Relaxed structures: Sc5RuAl4

Films of Sc5RuAl4 with (110) faces were cut to different thicknesses. Each has the bulk's composition, and bare surfaces. The in-plane lattice was held at the bulk's, and all atoms relaxed.

Sc5RuAl4 (P4/mmm), relaxed in PBEsol (Quantum ESPRESSO):
{"group": "P4/mmm", "cell": {"a": 3.296, "c": 16.669}, "sites": [["Al", "2h", 0.5, 0.5, 0.1029], ["Al", "2h", 0.5, 0.5, 0.3089], ["Ru", "1d", 0.5, 0.5, 0.5], ["Sc", "1a", 0, 0, 0], ["Sc", "2g", 0, 0, 0.2058], ["Sc", "2g", 0, 0, 0.4112]]}

The (110) surface of Sc5RuAl4 (P4/mmm), 4.7 Å film, relaxed in r2SCAN (VASP):
20
Lattice="16.7789 0 0 0 4.7123 0 0 0 15.3336" pbc="T T F"
Sc 0 2.356 6.124
Sc 3.354 2.356 6.204
Sc 13.425 2.356 6.204
Sc 6.933 2.356 6.449
Sc 9.845 2.356 6.449
Al 1.64 0 6.745
Al 5.085 0 6.709
Ru 8.389 0 6.683
Al 11.694 0 6.709
Al 15.138 0 6.745
Al 1.64 2.356 8.589
Al 5.085 2.356 8.625
Al 11.694 2.356 8.625
Al 15.138 2.356 8.589
Ru 8.389 2.356 8.651
Sc 6.933 0 8.885
Sc 9.845 0 8.885
Sc 3.354 0 9.13
Sc 13.425 0 9.13
Sc 0 0 9.21

The (110) surface of Sc5RuAl4 (P4/mmm), 4.7 Å film, relaxed in PBEsol (Quantum ESPRESSO):
20
Lattice="16.6684 0 0 0 4.6613 0 0 0 15.3336" pbc="T T F"
Sc 3.346 2.331 6.143
Sc 13.322 2.331 6.143
Sc 0 2.331 6.211
Sc 6.882 2.331 6.474
Sc 9.786 2.331 6.474
Al 4.986 0 6.732
Ru 8.334 0 6.712
Al 11.683 0 6.732
Al 1.714 0 6.753
Al 14.955 0 6.753
Al 1.714 2.331 8.581
Al 4.986 2.331 8.602
Ru 8.334 2.331 8.622
Al 11.683 2.331 8.602
Al 14.955 2.331 8.581
Sc 6.882 0 8.86
Sc 9.786 0 8.86
Sc 0 0 9.123
Sc 3.346 0 9.19
Sc 13.322 0 9.19

The (110) surface of Sc5RuAl4 (P4/mmm), 7.0 Å film, relaxed in r2SCAN (VASP):
30
Lattice="16.7789 0 0 0 4.7123 0 0 0 17.6673" pbc="T T F"
Sc 0 2.356 6.307
Al 1.691 0 6.441
Al 15.088 0 6.441
Sc 6.908 2.356 6.439
Sc 9.871 2.356 6.439
Al 5.223 0 6.479
Al 11.556 0 6.479
Sc 3.426 2.356 6.47
Sc 13.353 2.356 6.47
Ru 8.389 0 6.623
Sc 0 0 8.834
Sc 3.463 0 8.834
Sc 6.937 0 8.834
Sc 9.842 0 8.834
Sc 13.315 0 8.834
Al 1.65 2.356 8.834
Al 5.246 2.356 8.834
Ru 8.389 2.356 8.834
Al 11.533 2.356 8.834
Al 15.129 2.356 8.834
Ru 8.389 0 11.044
Al 1.691 0 11.226
Al 5.223 0 11.188
Al 11.556 0 11.188
Al 15.088 0 11.226
Sc 3.426 2.356 11.197
Sc 6.908 2.356 11.228
Sc 9.871 2.356 11.228
Sc 13.353 2.356 11.197
Sc 0 2.356 11.36

The (110) surface of Sc5RuAl4 (P4/mmm), 7.0 Å film, relaxed in PBEsol (Quantum ESPRESSO):
30
Lattice="16.6684 0 0 0 4.6613 0 0 0 17.6673" pbc="T T F"
Sc 0 2.331 6.416
Al 1.704 0 6.48
Al 5.201 0 6.495
Al 11.467 0 6.495
Al 14.964 0 6.48
Sc 3.439 2.331 6.487
Sc 6.88 2.331 6.458
Sc 9.789 2.331 6.458
Sc 13.23 2.331 6.487
Ru 8.334 0 6.656
Sc 0 0 8.834
Sc 3.473 0 8.834
Sc 6.893 0 8.834
Sc 9.776 0 8.834
Sc 13.195 0 8.834
Al 1.701 2.331 8.834
Al 5.232 2.331 8.834
Ru 8.334 2.331 8.834
Al 11.437 2.331 8.834
Al 14.967 2.331 8.834
Ru 8.334 0 11.011
Al 1.704 0 11.187
Al 5.201 0 11.172
Al 11.467 0 11.172
Al 14.964 0 11.187
Sc 3.439 2.331 11.18
Sc 6.88 2.331 11.209
Sc 9.789 2.331 11.209
Sc 13.23 2.331 11.18
Sc 0 2.331 11.251

The (110) surface of Sc5RuAl4 (P4/mmm), 9.3 Å film, relaxed in r2SCAN (VASP):
40
Lattice="16.7789 0 0 0 4.7123 0 0 0 20.0009" pbc="T T F"
Sc 0 2.356 6.134
Sc 3.421 2.356 6.29
Sc 13.357 2.356 6.29
Sc 6.906 2.356 6.436
Sc 9.872 2.356 6.436
Al 1.661 0 6.549
Al 15.118 0 6.549
Al 5.165 0 6.551
Al 11.614 0 6.551
Ru 8.389 0 6.68
Al 1.659 2.356 8.563
Al 15.12 2.356 8.563
Al 5.163 2.356 8.72
Al 11.616 2.356 8.72
Ru 8.389 2.356 8.796
Sc 3.4 0 8.941
Sc 6.897 0 8.862
Sc 9.882 0 8.862
Sc 13.379 0 8.941
Sc 0 0 8.974
Sc 0 2.356 11.027
Sc 3.4 2.356 11.06
Sc 6.897 2.356 11.139
Sc 9.882 2.356 11.139
Sc 13.379 2.356 11.06
Ru 8.389 0 11.205
Al 5.163 0 11.281
Al 11.616 0 11.281
Al 1.659 0 11.437
Al 15.12 0 11.437
Ru 8.389 2.356 13.321
Al 1.661 2.356 13.452
Al 5.165 2.356 13.45
Al 11.614 2.356 13.45
Al 15.118 2.356 13.452
Sc 6.906 0 13.565
Sc 9.872 0 13.565
Sc 3.421 0 13.711
Sc 13.357 0 13.711
Sc 0 0 13.867

The (110) surface of Sc5RuAl4 (P4/mmm), 9.3 Å film, relaxed in PBEsol (Quantum ESPRESSO):
40
Lattice="16.6684 0 0 0 4.6613 0 0 0 20.0009" pbc="T T F"
Sc 0 2.331 6.204
Sc 3.407 2.331 6.344
Sc 13.262 2.331 6.344
Sc 6.877 2.331 6.463
Sc 9.792 2.331 6.463
Al 1.663 0 6.581
Al 5.137 0 6.587
Al 11.531 0 6.587
Al 15.006 0 6.581
Ru 8.334 0 6.722
Al 1.664 2.331 8.599
Al 15.005 2.331 8.599
Al 5.148 2.331 8.732
Al 11.52 2.331 8.732
Ru 8.334 2.331 8.802
Sc 6.858 0 8.874
Sc 9.811 0 8.874
Sc 0 0 8.98
Sc 3.394 0 8.953
Sc 13.274 0 8.953
Sc 0 2.331 11.021
Sc 3.394 2.331 11.048
Sc 13.274 2.331 11.048
Sc 6.858 2.331 11.127
Sc 9.811 2.331 11.127
Ru 8.334 0 11.199
Al 5.148 0 11.269
Al 11.52 0 11.269
Al 1.664 0 11.402
Al 15.005 0 11.402
Ru 8.334 2.331 13.279
Al 1.663 2.331 13.42
Al 5.137 2.331 13.414
Al 11.531 2.331 13.414
Al 15.006 2.331 13.42
Sc 6.877 0 13.538
Sc 9.792 0 13.538
Sc 3.407 0 13.657
Sc 13.262 0 13.657
Sc 0 0 13.797
